Relaxed structures: Pb2CGe

Films of Pb2CGe with (11-20) faces were cut to different thicknesses. Each has the bulk's composition, and bare surfaces. Indices refer to the conventional cell of the ordered crystal (R3m). The in-plane lattice was held at the bulk's, and all atoms relaxed.

The (11-20) surface of Pb2CGe (R3m), 4.9 Å film, relaxed in PBEsol (VASP):
12
Lattice="9.2317 0.0004 0 -1.1736 5.5785 0 0 0 16.2939" pbc="T T F"
Pb 7.058 4.837 6.408
Ge 1.467 1.297 6.599
Pb 4.522 1.332 6.569
C 0.002 5.083 7.464
Pb 7.7 2.016 8.147
C 0.811 2.275 8.147
Ge 1.56 4.013 8.147
Pb 4.375 4.254 8.147
C 0.002 5.083 8.83
Ge 1.467 1.297 9.695
Pb 4.522 1.332 9.725
Pb 7.058 4.837 9.886

The (11-20) surface of Pb2CGe (R3m), 6.6 Å film, relaxed in PBEsol (VASP):
16
Lattice="9.2317 0.0004 0 -1.1736 5.5785 0 0 0 17.9408" pbc="T T F"
Pb 7.167 4.503 6.415
Pb 4.667 1.858 6.589
C 0.099 5.043 6.683
Ge 1.885 1.241 6.825
Pb 7.717 1.609 8.124
C 0.794 2.178 8.132
Ge 0.914 4.117 8.14
Pb 3.786 4.556 8.134
Ge 1.501 1.328 9.801
Pb 4.373 1.767 9.807
Pb 7.13 4.398 9.817
C 0.207 4.967 9.809
Ge 1.298 4.03 11.116
C 0.686 2.254 11.258
Pb 4.08 4.647 11.351
Pb 7.754 1.714 11.526

The (11-20) surface of Pb2CGe (R3m), 8.2 Å film, relaxed in PBEsol (VASP):
20
Lattice="9.2317 0.0004 0 -1.1736 5.5785 0 0 0 19.5878" pbc="T T F"
Pb 4.628 1.904 6.408
Pb 7.172 4.415 6.408
C 0.056 5.037 6.744
Ge 1.891 1.232 6.81
Pb 7.714 1.612 8.125
Pb 3.802 4.655 8.058
C 0.827 2.164 8.177
Ge 0.978 4.111 8.151
Ge 1.544 1.31 9.794
Pb 4.382 1.85 9.794
Pb 7.188 4.406 9.794
C 0.324 4.934 9.794
C 0.827 2.164 11.411
Ge 0.978 4.111 11.437
Pb 7.714 1.612 11.462
Pb 3.802 4.655 11.53
Ge 1.891 1.232 12.778
C 0.056 5.037 12.844
Pb 4.628 1.904 13.18
Pb 7.172 4.415 13.18

The (11-20) surface of Pb2CGe (R3m), 9.9 Å film, relaxed in PBEsol (VASP):
24
Lattice="9.2317 0.0004 0 -1.1736 5.5785 0 0 0 21.2347" pbc="T T F"
Pb 7.336 4.417 6.331
Pb 4.665 1.949 6.369
C 0.203 5.067 6.724
Ge 1.976 1.269 6.889
Pb 3.802 4.648 7.938
Pb 7.718 1.579 8.015
C 0.808 2.173 8.172
Ge 0.947 4.115 8.208
Ge 1.493 1.306 9.805
Pb 4.358 1.823 9.75
Pb 7.035 4.375 9.77
C 0.203 4.935 9.837
C 0.79 2.146 11.398
Ge 0.906 4.095 11.43
Pb 7.622 1.586 11.464
Pb 3.772 4.613 11.484
Ge 1.534 1.325 13.027
C 0.221 4.962 13.062
Pb 7.131 4.368 13.219
Pb 4.389 1.859 13.296
Ge 1.389 4.059 14.346
C 0.79 2.278 14.511
Pb 7.922 1.628 14.904
Pb 4.079 4.738 14.866
